Hexagonal Hf6CrPb2 from first principles

Hf6CrPb2 was built from Hf6CrSn2 (P-62m) by replacing Sn by Pb.

How was it computed?
r2SCAN: meta-GGA DFT (VASP), gave the structure
PBEsol: plane-wave DFT (VASP), relaxed for itself
PET-OMat-S: machine-learned potential, relaxed for itself
LDA: plane-wave DFT (GPAW), at the r2SCAN geometry

Computing times, on virtual CPUs of a shared Intel Xeon server
Method | k-points | One run
r2SCAN (VASP) | 5×5×9 | not given
r2SCAN (GPAW) | 5×5×9 | 12 min on 8 CPUs
PBEsol (VASP) | 5×5×9 | not given
LDA (GPAW) | 5×5×9 | 4.2 min on 2 CPUs
OFR2 (VASP) | 5×5×9 | not given
rSCAN (VASP) | 5×5×9 | not given
PET-OMat-S | n/a | under 1 s on 1 CPU
PBEsol+DMFT (w2dynamics) | 10×6×6 | not given
One run is the wall time to compute the 9-atom cell from scratch, at fixed geometry with those k-points, plus any analysis of its bands, orbitals and charges, which differs between methods. DMFT's k-points and times are for primitive cells, which can have fewer atoms, and one run covers its bands and all the iterations of its loop.

The properties listed below are for a state with no moment on Cr. The density of states is a broadened average over interpolated bands, and can be 20% or more from the value at the Fermi level itself.

Where are the atoms?
The crystal is hexagonal (P-62m). Its primitive cell in extended XYZ format, in Å:
9
Lattice="-4.0074 0 6.941 8.0147 0 0 0 3.4717 0" pbc="T T T"
Cr 0 0 0
Pb 0 1.736 4.627
Pb 4.007 1.736 2.314
Hf 5.069 0 0
Hf -2.535 0 4.39
Hf 1.473 0 2.551
Hf 1.944 1.736 0
Hf -0.972 1.736 1.683
Hf 3.036 1.736 5.258

What does the calculation predict?
Property | Method and value
Formation energy (eV/atom) | r2SCAN gives −0.076, PBEsol gives −0.099, PET-OMat-S gives −0.069
Volume per atom (Å³) | r2SCAN gives 21.46, PBEsol gives 20.99, PET-OMat-S gives 21.81
Bulk modulus (GPa) | PET-OMat-S gives 98
Density of states within 0.4 eV of E_F (states/eV per atom) | r2SCAN gives 0.76, PBEsol gives 0.84, LDA gives 0.88

It has no band gap in r2SCAN, and the states at the Fermi level are mainly Hf d. Dynamical mean-field theory (PBEsol+DMFT in w2dynamics; U = 4.5 eV and J = 0.7 eV on Cr d) describes the paramagnet at 600 K. Such results depend on U and J. The paramagnet is a Fermi liquid. It has a mass enhancement of 1.0 and no large unscreened d moment.

What is known of its stability?
At 0 K, PET-OMat-S finds no imaginary vibration in a supercell of 18 atoms.